Relaxed structures: AlCl3

Sheets with different numbers of (001) layers were taken from layered AlCl3, stacked as in the bulk. Each sheet stands free in vacuum, and its atoms and in-plane lattice relaxed.

AlCl3 (C2/m), relaxed in r2SCAN+D3(BJ):
{"group": "C2/m", "cell": {"a": 5.927, "b": 10.259, "c": 6.146, "beta": 108.29}, "sites": [["Al", "4g", 0, 0.1665, 0], ["Cl", "4i", 0.2155, 0, 0.2282], ["Cl", "8j", 0.2479, 0.1786, 0.7738]]}

AlCl3 (C2/m), relaxed in r2SCAN+D4:
{"group": "C2/m", "cell": {"a": 5.934, "b": 10.272, "c": 6.18, "beta": 108.19}, "sites": [["Al", "4g", 0, 0.1665, 0], ["Cl", "4i", 0.2146, 0, 0.2267], ["Cl", "8j", 0.2481, 0.1788, 0.775]]}

A sheet of AlCl3 (C2/m), 1 layer, relaxed in r2SCAN+D3(BJ):
8
Lattice="5.9343 -0.0017 0 -2.9657 5.1401 0 0 0 15.6787" pbc="T T F"
Cl 2.548 0.726 6.513
Cl -0.644 2.57 6.513
Cl 2.549 4.412 6.513
Al 4.451 0.855 7.839
Al -1.482 4.283 7.839
Cl 0.42 0.727 9.166
Cl 3.612 2.569 9.166
Cl 0.421 4.412 9.166

A sheet of AlCl3 (C2/m), 1 layer, relaxed in r2SCAN+D4:
8
Lattice="5.938 -0.0017 0 -2.9675 5.1433 0 0 0 15.6787" pbc="T T F"
Cl 2.55 0.726 6.513
Cl -0.645 2.571 6.513
Cl 2.551 4.415 6.513
Al 4.454 0.856 7.839
Al -1.483 4.286 7.839
Cl 0.42 0.726 9.166
Cl 3.616 2.57 9.166
Cl 0.421 4.416 9.166

A sheet of AlCl3 (C2/m), 2 layers, relaxed in r2SCAN+D3(BJ):
16
Lattice="5.9291 -0.0008 0 -2.9622 5.1361 0 0 0 21.5631" pbc="T T F"
Cl 2.545 0.729 6.528
Cl -0.639 2.569 6.528
Cl 2.548 4.411 6.527
Al 4.449 0.857 7.854
Al -1.48 4.282 7.854
Cl 0.42 0.727 9.186
Cl 3.604 2.568 9.176
Cl 0.424 4.405 9.176
Cl 4.325 0.894 12.388
Cl 1.581 2.736 12.378
Cl -1.386 4.194 12.388
Al 3.481 2.605 13.709
Al 0.518 4.317 13.709
Cl 2.64 0.894 15.035
Cl -0.544 2.733 15.035
Cl 2.419 4.187 15.036

A sheet of AlCl3 (C2/m), 2 layers, relaxed in r2SCAN+D4:
16
Lattice="5.9351 -0.0008 0 -2.9653 5.1413 0 0 0 21.5631" pbc="T T F"
Cl 2.548 0.727 6.516
Cl -0.643 2.57 6.516
Cl 2.551 4.416 6.515
Al 4.453 0.857 7.842
Al -1.482 4.285 7.842
Cl 0.419 0.725 9.172
Cl 3.609 2.569 9.163
Cl 0.423 4.41 9.163
Cl 4.328 0.896 12.4
Cl 1.584 2.741 12.391
Cl -1.386 4.197 12.4
Al 3.485 2.609 13.722
Al 0.519 4.322 13.722
Cl 2.645 0.896 15.047
Cl -0.545 2.739 15.047
Cl 2.421 4.191 15.049

A sheet of AlCl3 (C2/m), 3 layers, relaxed in r2SCAN+D3(BJ):
24
Lattice="5.9269 -0.0005 0 -2.9609 5.1343 0 0 0 27.4476" pbc="T T F"
Cl 2.544 0.73 6.538
Cl -0.638 2.568 6.538
Cl 2.547 4.409 6.537
Al 4.447 0.857 7.864
Al -1.479 4.281 7.864
Cl 0.42 0.727 9.195
Cl 3.603 2.567 9.185
Cl 0.425 4.403 9.185
Cl 4.326 0.895 12.403
Cl 1.581 2.737 12.392
Cl -1.385 4.195 12.403
Al 3.48 2.607 13.724
Al 0.52 4.317 13.724
Cl 2.635 0.894 15.044
Cl -0.541 2.73 15.044
Cl 2.419 4.187 15.055
Cl 0.614 1.063 18.253
Cl 3.576 2.52 18.262
Cl 0.397 4.356 18.262
Al 2.514 0.933 19.584
Al -0.448 2.644 19.584
Cl 4.417 1.06 20.91
Cl 1.453 2.515 20.911
Cl -1.288 4.356 20.91

A sheet of AlCl3 (C2/m), 3 layers, relaxed in r2SCAN+D4:
24
Lattice="5.9343 -0.0006 0 -2.9646 5.1407 0 0 0 27.4476" pbc="T T F"
Cl 2.548 0.729 6.528
Cl -0.641 2.571 6.528
Cl 2.552 4.417 6.527
Al 4.453 0.858 7.854
Al -1.481 4.286 7.854
Cl 0.42 0.726 9.185
Cl 3.61 2.571 9.176
Cl 0.424 4.411 9.176
Cl 4.329 0.896 12.403
Cl 1.585 2.743 12.393
Cl -1.386 4.198 12.403
Al 3.485 2.61 13.724
Al 0.521 4.322 13.724
Cl 2.64 0.896 15.044
Cl -0.543 2.735 15.044
Cl 2.421 4.19 15.055
Cl 0.616 1.066 18.262
Cl 3.581 2.521 18.272
Cl 0.396 4.362 18.272
Al 2.517 0.934 19.593
Al -0.448 2.647 19.593
Cl 4.422 1.063 20.919
Cl 1.454 2.516 20.92
Cl -1.288 4.362 20.919

A sheet of AlCl3 (C2/m), 4 layers, relaxed in r2SCAN+D3(BJ):
32
Lattice="5.9259 -0.0004 0 -2.9603 5.1335 0 0 0 33.332" pbc="T T F"
Cl 2.543 0.73 6.548
Cl -0.638 2.568 6.548
Cl 2.547 4.408 6.547
Al 4.446 0.857 7.874
Al -1.479 4.28 7.874
Cl 0.42 0.727 9.205
Cl 3.602 2.567 9.195
Cl 0.425 4.403 9.195
Cl 4.326 0.895 12.415
Cl 1.581 2.737 12.404
Cl -1.385 4.194 12.415
Al 3.48 2.607 13.736
Al 0.52 4.317 13.736
Cl 2.635 0.895 15.056
Cl -0.541 2.729 15.056
Cl 2.419 4.186 15.067
Cl 0.615 1.065 18.265
Cl 3.575 2.522 18.276
Cl 0.399 4.357 18.276
Al 2.514 0.935 19.596
Al -0.446 2.645 19.596
Cl 4.419 1.057 20.917
Cl 1.453 2.514 20.928
Cl -1.292 4.356 20.917
Cl 2.609 0.849 24.137
Cl -0.568 2.684 24.137
Cl 2.614 4.524 24.127
Al 4.513 0.971 25.458
Al -1.412 4.395 25.458
Cl 0.487 0.843 26.786
Cl 3.672 2.684 26.784
Cl 0.491 4.522 26.784

A sheet of AlCl3 (C2/m), 4 layers, relaxed in PBE+D3(BJ):
32
Lattice="5.9423 -0.0004 0 -2.9685 5.1477 0 0 0 33.332" pbc="T T F"
Cl 2.549 0.735 6.523
Cl -0.637 2.575 6.523
Cl 2.553 4.418 6.521
Al 4.459 0.86 7.858
Al -1.483 4.292 7.858
Cl 0.423 0.732 9.197
Cl 3.609 2.575 9.187
Cl 0.427 4.413 9.187
Cl 4.341 0.897 12.407
Cl 1.584 2.742 12.396
Cl -1.391 4.209 12.407
Al 3.49 2.614 13.735
Al 0.521 4.329 13.735
Cl 2.638 0.897 15.062
Cl -0.541 2.734 15.062
Cl 2.427 4.2 15.074
Cl 0.616 1.066 18.258
Cl 3.583 2.532 18.27
Cl 0.404 4.369 18.27
Al 2.521 0.937 19.597
Al -0.447 2.652 19.597
Cl 4.433 1.057 20.925
Cl 1.458 2.524 20.936
Cl -1.299 4.368 20.925
Cl 2.615 0.853 24.145
Cl -0.567 2.691 24.145
Cl 2.62 4.534 24.135
Al 4.525 0.974 25.474
Al -1.416 4.406 25.474
Cl 0.49 0.847 26.811
Cl 3.679 2.691 26.809
Cl 0.494 4.531 26.809

A sheet of AlCl3 (C2/m), 4 layers, relaxed in r2SCAN+D4:
32
Lattice="5.9337 -0.0004 0 -2.9642 5.1402 0 0 0 33.332" pbc="T T F"
Cl 2.548 0.729 6.54
Cl -0.641 2.571 6.54
Cl 2.551 4.416 6.539
Al 4.452 0.858 7.866
Al -1.481 4.285 7.866
Cl 0.42 0.726 9.197
Cl 3.609 2.57 9.187
Cl 0.424 4.41 9.187
Cl 4.33 0.897 12.415
Cl 1.585 2.744 12.404
Cl -1.385 4.199 12.415
Al 3.485 2.611 13.736
Al 0.521 4.323 13.736
Cl 2.641 0.897 15.056
Cl -0.542 2.736 15.056
Cl 2.421 4.191 15.067
Cl 0.617 1.067 18.265
Cl 3.58 2.523 18.276
Cl 0.397 4.361 18.276
Al 2.517 0.935 19.596
Al -0.447 2.647 19.596
Cl 4.423 1.059 20.917
Cl 1.453 2.514 20.928
Cl -1.292 4.361 20.917
Cl 2.614 0.848 24.145
Cl -0.571 2.688 24.145
Cl 2.618 4.532 24.135
Al 4.519 0.973 25.466
Al -1.414 4.4 25.466
Cl 0.487 0.842 26.793
Cl 3.679 2.687 26.792
Cl 0.49 4.53 26.792
